Relaxed structures: Fe2Co3Ni3

In Fe2Co3Ni3, every Fe atom was replaced by Mn, Cu, Mo or Ru. Each began in the structure of Fe2Co3Ni3, and the atoms and the lattice relaxed within its symmetry.

Fe2Co3Ni3 (P4mm), spin-polarized, relaxed in PBE (GPAW):
{"group": "P4mm", "cell": {"a": 3.549, "c": 7.077}, "sites": [["Co", "1b", 0.5, 0.5, 0.5002], ["Co", "2c", 0, 0.5, 0.2493], ["Fe", "1a", 0, 0, 0.0035], ["Fe", "1a", 0, 0, 0.4984], ["Ni", "1b", 0.5, 0.5, 0.9999], ["Ni", "2c", 0, 0.5, 0.7498]]}

Cu2Co3Ni3 (P4mm), spin-polarized, relaxed in PBE (GPAW):
{"group": "P4mm", "cell": {"a": 3.559, "c": 7.081}, "sites": [["Co", "1b", 0.5, 0.5, 0.4956], ["Co", "2c", 0, 0.5, 0.2524], ["Cu", "1a", 0, 0, 0.502], ["Cu", "1a", 0, 0, 0.9987], ["Ni", "1b", 0.5, 0.5, 0.0014], ["Ni", "2c", 0, 0.5, 0.7487]]}

Ru2Co3Ni3 (P4mm), spin-polarized, relaxed in PBE (GPAW):
{"group": "P4mm", "cell": {"a": 3.603, "c": 7.238}, "sites": [["Co", "1b", 0.5, 0.5, 0.5013], ["Co", "2c", 0, 0.5, 0.2479], ["Ni", "1b", 0.5, 0.5, 0.0016], ["Ni", "2c", 0, 0.5, 0.7504], ["Ru", "1a", 0, 0, 0.004], ["Ru", "1a", 0, 0, 0.4965]]}

Mo2Co3Ni3 (P4mm), held on the lattice of Fe2Co3Ni3, relaxed in PBE (GPAW):
{"group": "P4mm", "cell": {"a": 3.549, "c": 7.077}, "sites": [["Co", "1b", 0.5, 0.5, 0.4962], ["Co", "2c", 0, 0.5, 0.2488], ["Mo", "1a", 0, 0, 0.0073], ["Mo", "1a", 0, 0, 0.4944], ["Ni", "1b", 0.5, 0.5, 0.002], ["Ni", "2c", 0, 0.5, 0.7512]]}
